Relaxed structures: LaScTa2O8

Biaxial strain was applied to LaScTa2O8 in the (001) plane. Positive strain is tensile. Indices refer to the conventional cell of the ordered crystal (Cm). The atoms and the rest of the lattice relaxed, so that the only stress is the imposed one.

LaScTa2O8 (Cm), relaxed in PBEsol (GPAW):
{"group": "Cm", "cell": {"a": 14.946, "b": 3.896, "c": 5.496, "beta": 94.08}, "sites": [["La", "2a", 0.1841, 0, 0.8493], ["O", "2a", 0.0301, 0.5, 0.94], ["O", "2a", 0.0961, 0, 0.2488], ["O", "2a", 0.1751, 0.5, 0.5665], ["O", "2a", 0.2056, 0.5, 0.1009], ["O", "2a", 0.2991, 0, 0.5299], ["O", "2a", 0.338, 0, 0.0316], ["O", "2a", 0.3996, 0.5, 0.7017], ["O", "2a", 0.4819, 0, 0.455], ["Sc", "2a", 0.2952, 0.5, 0.3877], ["Ta", "2a", 0.0832, 0.5, 0.2848], ["Ta", "2a", 0.4121, 0, 0.7708]]}

LaScTa2O8 (Cm), -1% biaxial strain in the (001) plane, relaxed in PBEsol (GPAW):
{"group": "Cm", "cell": {"a": 14.798, "b": 3.857, "c": 5.53, "beta": 93.88}, "sites": [["La", "2a", 0.1824, 0, 0.8496], ["O", "2a", 0.0323, 0.5, 0.9367], ["O", "2a", 0.095, 0, 0.2437], ["O", "2a", 0.174, 0.5, 0.5643], ["O", "2a", 0.2066, 0.5, 0.1019], ["O", "2a", 0.2987, 0, 0.5334], ["O", "2a", 0.3388, 0, 0.0355], ["O", "2a", 0.4001, 0.5, 0.7028], ["O", "2a", 0.4803, 0, 0.4535], ["Sc", "2a", 0.2966, 0.5, 0.3861], ["Ta", "2a", 0.0828, 0.5, 0.2852], ["Ta", "2a", 0.4125, 0, 0.774]]}

LaScTa2O8 (Cm), +1% biaxial strain in the (001) plane, relaxed in PBEsol (GPAW):
{"group": "Cm", "cell": {"a": 15.097, "b": 3.935, "c": 5.466, "beta": 94.32}, "sites": [["La", "2a", 0.1859, 0, 0.8492], ["O", "2a", 0.0278, 0.5, 0.9435], ["O", "2a", 0.0968, 0, 0.2528], ["O", "2a", 0.1761, 0.5, 0.5688], ["O", "2a", 0.2047, 0.5, 0.1003], ["O", "2a", 0.2994, 0, 0.5261], ["O", "2a", 0.3375, 0, 0.0276], ["O", "2a", 0.399, 0.5, 0.6999], ["O", "2a", 0.4837, 0, 0.457], ["Sc", "2a", 0.2939, 0.5, 0.3897], ["Ta", "2a", 0.0835, 0.5, 0.2845], ["Ta", "2a", 0.4116, 0, 0.7674]]}

LaScTa2O8 (Cm), +2% biaxial strain in the (001) plane, relaxed in PBEsol (GPAW):
{"group": "Cm", "cell": {"a": 15.246, "b": 3.974, "c": 5.442, "beta": 94.6}, "sites": [["La", "2a", 0.1877, 0, 0.8494], ["O", "2a", 0.0254, 0.5, 0.9474], ["O", "2a", 0.0975, 0, 0.256], ["O", "2a", 0.1771, 0.5, 0.571], ["O", "2a", 0.2037, 0.5, 0.1], ["O", "2a", 0.2997, 0, 0.5222], ["O", "2a", 0.3371, 0, 0.0231], ["O", "2a", 0.3985, 0.5, 0.6976], ["O", "2a", 0.4857, 0, 0.4598], ["Sc", "2a", 0.2925, 0.5, 0.3921], ["Ta", "2a", 0.0839, 0.5, 0.2845], ["Ta", "2a", 0.4112, 0, 0.7638]]}

LaScTa2O8 (Cm), +2% biaxial strain in the (001) plane, other dimensions held, relaxed in PBEsol (GPAW):
{"group": "Cm", "cell": {"a": 15.246, "b": 3.974, "c": 5.497, "beta": 94.16}, "sites": [["La", "2a", 0.1883, 0, 0.8513], ["O", "2a", 0.0245, 0.5, 0.9502], ["O", "2a", 0.0973, 0, 0.2516], ["O", "2a", 0.1762, 0.5, 0.5697], ["O", "2a", 0.2042, 0.5, 0.1017], ["O", "2a", 0.3001, 0, 0.5235], ["O", "2a", 0.3369, 0, 0.0196], ["O", "2a", 0.3983, 0.5, 0.696], ["O", "2a", 0.4867, 0, 0.4622], ["Sc", "2a", 0.2918, 0.5, 0.3947], ["Ta", "2a", 0.084, 0.5, 0.283], ["Ta", "2a", 0.4117, 0, 0.7632]]}
